Crystal record: Ti6HfV2In3 (Cmmm)

Ti6HfV2In3 was built from Ti2NbIn (P4/mmm) by replacing 33.3% of the Nb by Hf in an ordered pattern, then replacing Nb by V.

Method
The DFT code relaxed the cell in PBEsol, with the DFT code's soft PAW datasets, plane waves to 420 eV, Gaussian smearing of 0.1 eV. A copy was also relaxed with the hybrid HSE06 and the machine-learned potential PET-OMat-S.

Computing times, on virtual CPUs of a shared AMD EPYC server
Method | k-points | One run
PBEsol | 6×5×6 | 62 s on 1 CPU
r2SCAN | 6×5×6 | 65 s on 1 CPU
HSE06 | 6×5×6 | 68 s on 8 CPUs
PET-OMat-S | n/a | under 1 s on 1 CPU
PBEsol+DMFT (w2dynamics) | 8×6×8 | not given
One run is the wall time to compute the 12-atom cell from scratch, at fixed geometry with those k-points, plus any analysis of its bands, orbitals and charges, which differs between methods. DMFT's k-points and times are for primitive cells, which can have fewer atoms, and one run covers its bands and all the iterations of its loop.

HSE06 tends to make a metal's bands too wide and its moments too large, so a GGA is often nearer to measurement. The density of states is a broadened average over interpolated bands, and can be 20% or more from the value at the Fermi level itself.

Properties
Property | Method and value
Formation energy (eV/atom) | PBEsol gives −0.107, HSE06 gives −0.104, PET-OMat-S gives −0.080
Volume per atom (Å³) | PBEsol gives 17.35, HSE06 gives 17.80, PET-OMat-S gives 18.15
Bulk modulus (GPa) | PET-OMat-S gives 100
Density of states within 0.4 eV of E_F (states/eV per atom) | PBEsol gives 1.23, HSE06 gives 0.67
Highest phonon at Γ (cm⁻¹) | PBEsol gives 260, HSE06 gives 273, PET-OMat-S gives 240

It has no band gap in PBEsol, and the states at the Fermi level are mainly Ti d and V d. It has none in HSE06 either. Dynamical mean-field theory (PBEsol+DMFT in w2dynamics; U = 3.7 eV and J = 0.57 eV on Ti d; U = 4.9 eV and J = 0.64 eV on V d) describes the paramagnet at 600 K. Such results depend on U and J. The paramagnet is a Fermi liquid. It has a mass enhancement of 1.3 and no large unscreened d moment.

Stability
At 0 K, PBEsol finds it unstable, with imaginary vibration at the zone centre (down to 39i cm⁻¹).

Structure
data_Ti6HfV2In3
_symmetry_space_group_name_H-M 'Cmmm'
_symmetry_Int_Tables_number 65
_cell_length_a 4.641
_cell_length_b 13.9
_cell_length_c 6.456
_cell_angle_alpha 90
_cell_angle_beta 90
_cell_angle_gamma 90
loop_
_atom_site_label
_atom_site_fract_x
_atom_site_fract_y
_atom_site_fract_z
Ti1 0 0 0.2283
Ti2 0 0.3253 0.2203
Hf1 0 0.5 0
V1 0 0.161 0
In1 0 0.5 0.5
In2 0 0.164 0.5